Relaxed structures: InGaAl2P4

Films of InGaAl2P4 with (11-20) faces were cut to different thicknesses. Each has the bulk's composition, and bare surfaces. The in-plane lattice was held at the bulk's, and all atoms relaxed.

The (11-20) surface of InGaAl2P4 (R3m), 3.9 Å film, relaxed in PBEsol:
16
Lattice="13.0674 0.0017 0 -1.1843 6.7074 0 0 0 14.9667" pbc="T T F"
P 1.536 3.59 6.129
P 5.372 1.831 6.33
P 8.862 0.212 6.386
P 11.179 5.311 6.353
In 3.012 1.871 7.197
Al -0.55 3.584 7.178
Ga 9.035 5.236 7.229
Al 6.709 0.17 7.278
Ga 9.627 1.882 7.738
Al 6.117 3.524 7.689
Al 0.042 0.23 7.789
In 2.42 5.225 7.77
P 11.771 1.957 8.614
P 8.27 3.566 8.58
P 4.779 5.185 8.637
P 2.128 0.236 8.838

The (11-20) surface of InGaAl2P4 (R3m), 5.9 Å film, relaxed in PBEsol:
24
Lattice="13.0674 0.0017 0 -1.1843 6.7074 0 0 0 16.9333" pbc="T T F"
P 1.62 3.823 6.137
P 5.514 2.094 6.337
P 8.965 0.413 6.362
P 11.241 5.45 6.352
In 3.041 1.853 6.718
Al 6.714 0.186 6.923
Al -0.571 3.549 6.881
Ga 9.008 5.225 6.916
P 2.14 0.26 8.467
Ga 9.432 1.497 8.467
P 11.792 1.932 8.467
Al 5.929 3.119 8.467
P 8.27 3.597 8.467
In 2.236 4.798 8.467
P 4.783 5.25 8.467
Al 11.698 6.486 8.467
Al 6.714 0.186 10.01
Ga 9.008 5.225 10.018
Al -0.571 3.549 10.053
In 3.041 1.853 10.215
P 8.965 0.413 10.571
P 5.514 2.094 10.597
P 11.241 5.45 10.581
P 1.62 3.823 10.796

The (11-20) surface of InGaAl2P4 (R3m), 7.9 Å film, relaxed in PBEsol:
32
Lattice="13.0674 0.0017 0 -1.1843 6.7074 0 0 0 18.9" pbc="T T F"
P 1.6 3.807 6.053
P 5.524 2.098 6.333
P 8.978 0.421 6.386
P 11.229 5.442 6.367
In 3.058 1.923 6.807
Al -0.54 3.592 6.973
Ga 9.022 5.266 7.048
Al 6.754 0.252 7.055
In 2.299 4.902 8.251
Ga 9.475 1.578 8.388
Al 5.953 3.205 8.371
Al 11.746 6.575 8.369
P 2.177 0.319 8.504
P 11.815 1.985 8.522
P 8.29 3.646 8.543
P 4.811 5.308 8.523
P 8.882 0.292 10.357
P 5.403 1.954 10.377
P 1.585 3.673 10.396
P 11.223 5.338 10.378
Al 12.338 3.222 10.531
Ga 8.883 4.932 10.512
Al 5.361 6.559 10.529
In 2.891 1.549 10.649
Al 6.162 3.606 11.845
Al 0.052 0.239 11.927
Ga 9.614 1.913 11.852
In 2.466 5.276 12.093
P 11.821 2.088 12.533
P 8.386 3.774 12.514
P 4.932 5.452 12.567
P 2.192 0.454 12.847

The (11-20) surface of InGaAl2P4 (R3m), 9.8 Å film, relaxed in PBEsol:
40
Lattice="13.0674 0.0017 0 -1.1843 6.7074 0 0 0 20.8666" pbc="T T F"
P 1.608 3.856 6.054
P 8.997 0.452 6.419
P 5.555 2.146 6.358
P 11.24 5.468 6.387
In 3.079 1.964 6.73
Al 6.767 0.279 7.038
Al -0.533 3.609 6.956
Ga 9.035 5.287 7.045
In 2.299 4.908 8.289
P 2.174 0.325 8.374
Al 5.969 3.225 8.424
Al 11.742 6.584 8.411
Ga 9.473 1.58 8.453
P 11.812 1.991 8.495
P 8.3 3.654 8.526
P 4.814 5.321 8.486
P 8.908 0.346 10.433
In 2.932 1.566 10.433
P 5.446 2.018 10.433
Al 12.362 3.267 10.433
P 1.616 3.713 10.433
Ga 8.889 4.96 10.433
P 11.233 5.388 10.433
Al 5.369 6.6 10.433
P 8.3 3.654 12.34
Ga 9.473 1.58 12.414
P 11.812 1.991 12.372
Al 5.969 3.225 12.443
P 4.814 5.321 12.38
P 2.174 0.325 12.492
Al 11.742 6.584 12.456
In 2.299 4.908 12.577
Al 6.767 0.279 13.828
Ga 9.035 5.287 13.821
Al -0.533 3.609 13.911
In 3.079 1.964 14.137
P 8.997 0.452 14.448
P 5.555 2.146 14.509
P 11.24 5.468 14.48
P 1.608 3.856 14.813
